Relaxed structures: PbGe3Se4

Biaxial strain was applied to PbGe3Se4 in the (010) plane. Positive strain is tensile. Indices refer to the conventional cell of the ordered crystal (Cm). On the hexagonal axes of the simpler crystal in which Ge and Pb aren't told apart, (010) is of the type {11-20}. The atoms and the rest of the lattice relaxed, so that the only stress is the imposed one.

PbGe3Se4 (Cm), -2% biaxial strain in the (010) plane, relaxed in PBEsol (GPAW):
{"group": "Cm", "cell": {"a": 11.276, "b": 8.153, "c": 3.994, "beta": 91.06}, "sites": [["Ge", "2a", 0.4965, 0.5, 0.0171], ["Ge", "4b", 0.2535, 0.2523, 0.4932], ["Pb", "2a", 0.4963, 0, 0.0163], ["Se", "2a", 0.2335, 0, 0.0461], ["Se", "2a", 0.2514, 0.5, 0.0414], ["Se", "4b", 0.4867, 0.2689, 0.5304]]}

PbGe3Se4 (Cm), -1% biaxial strain in the (010) plane, relaxed in PBEsol (GPAW):
{"group": "Cm", "cell": {"a": 11.391, "b": 8.107, "c": 4.034, "beta": 91.06}, "sites": [["Ge", "2a", 0.497, 0.5, 0.0153], ["Ge", "4b", 0.2545, 0.2525, 0.4899], ["Pb", "2a", 0.4969, 0, 0.0153], ["Se", "2a", 0.2334, 0, 0.0501], ["Se", "2a", 0.2512, 0.5, 0.0451], ["Se", "4b", 0.4853, 0.2685, 0.5312]]}

PbGe3Se4 (Cm), +1% biaxial strain in the (010) plane, relaxed in PBEsol (GPAW):
{"group": "Cm", "cell": {"a": 11.621, "b": 8.02, "c": 4.116, "beta": 91.06}, "sites": [["Ge", "2a", 0.4978, 0.5, 0.0117], ["Ge", "4b", 0.2564, 0.2526, 0.4854], ["Pb", "2a", 0.4984, 0, 0.0145], ["Se", "2a", 0.2333, 0, 0.0556], ["Se", "2a", 0.2509, 0.5, 0.0505], ["Se", "4b", 0.4824, 0.2678, 0.5325]]}

PbGe3Se4 (Cm), +2% biaxial strain in the (010) plane, relaxed in PBEsol (GPAW):
{"group": "Cm", "cell": {"a": 11.736, "b": 7.965, "c": 4.157, "beta": 91.06}, "sites": [["Ge", "2a", 0.4985, 0.5, 0.0116], ["Ge", "4b", 0.2574, 0.2526, 0.4835], ["Pb", "2a", 0.4993, 0, 0.0152], ["Se", "2a", 0.2332, 0, 0.0572], ["Se", "2a", 0.2505, 0.5, 0.052], ["Se", "4b", 0.4808, 0.2675, 0.5325]]}

PbGe3Se4 (Cm), +2% biaxial strain in the (010) plane, other dimensions held, relaxed in PBEsol (GPAW):
{"group": "Cm", "cell": {"a": 11.736, "b": 8.064, "c": 4.157, "beta": 91.06}, "sites": [["Ge", "2a", 0.4973, 0.5, 0.005], ["Ge", "4b", 0.2575, 0.2526, 0.4829], ["Pb", "2a", 0.4985, 0, 0.0116], ["Se", "2a", 0.2339, 0, 0.0611], ["Se", "2a", 0.2511, 0.5, 0.0556], ["Se", "4b", 0.4811, 0.2674, 0.5344]]}
